Tetragonal Hf6ZrTiPd4 from first principles

This crystal was derived from Hf3TiPd2 (P4mm) by replacing 50% of the Ti by Zr in an ordered pattern.

How was it computed?
Structure relaxed by r2SCAN in our DFT code. Relaxed separately: the hybrid HSE06 (our DFT code) and PBEsol (our DFT code).

Computing times, on virtual CPUs of a shared AMD EPYC server
Method | k-points | One run
r2SCAN (our DFT code) | 7×7×7 | 3.6 min on 1 CPU
PBEsol (our DFT code) | 7×7×7 | 2.2 min on 1 CPU
v2-sregTM (VASP) | 7×7×7 | not given
SCAN (VASP) | 7×7×7 | not given
HSE03 (our DFT code) | 7×7×7 | 97 s on 16 CPUs
HSE06 (our DFT code) | 7×7×7 | 1.7 min on 16 CPUs
One run is the wall time to compute the 12-atom cell from scratch, at fixed geometry with those k-points, plus any analysis of its bands, orbitals and charges, which differs between methods.

HSE06 tends to make a metal's bands too wide and its moments too large, so a GGA is often nearer to measurement. The density of states is a broadened average over interpolated bands, and can be 20% or more from the value at the Fermi level itself. The k-mesh alone can make changes of about 3% in the density of states, so its trend here is hardly resolved.

Where are the atoms?
{"space_group": "I4mm (No. 107)", "abc_angstrom": [4.612, 4.612, 21.395], "angles": [90, 90, 90], "sites": [["Zr", "2a", 0, 0, 0.4132], ["Ti", "2a", 0, 0, 0.9164], ["Pd", "4b", 0, 0.5, 0.3371], ["Pd", "2a", 0, 0, 0.0846], ["Pd", "2a", 0, 0, 0.5822], ["Hf", "4b", 0, 0.5, 0.0044], ["Hf", "4b", 0, 0.5, 0.1642], ["Hf", "2a", 0, 0, 0.2566], ["Hf", "2a", 0, 0, 0.7585]]}

What does the calculation predict?
Method | Formation energy (eV/atom) | Volume per atom (Å³) | Bulk modulus (GPa) | Density of states within 0.4 eV of E_F (states/eV per atom)
r2SCAN | −0.498 | 18.96 | n/a | 0.65
HSE06 | −0.554 | 19.12 | n/a | 0.54
PBEsol | −0.499 | 18.50 | 145 | 0.68

It has no band gap in r2SCAN. It has none in HSE03 or HSE06 either.

What is known of its stability?
At 0 K, r2SCAN finds no imaginary vibration at the zone centre, though the machine-learned potential PET-MAD-S 1.6 finds a vibration that is very soft or unstable. Its r2SCAN energy of mixing from Hf3TiPd2 and Hf3ZrPd2 in the P4mm structure is +6 meV/atom.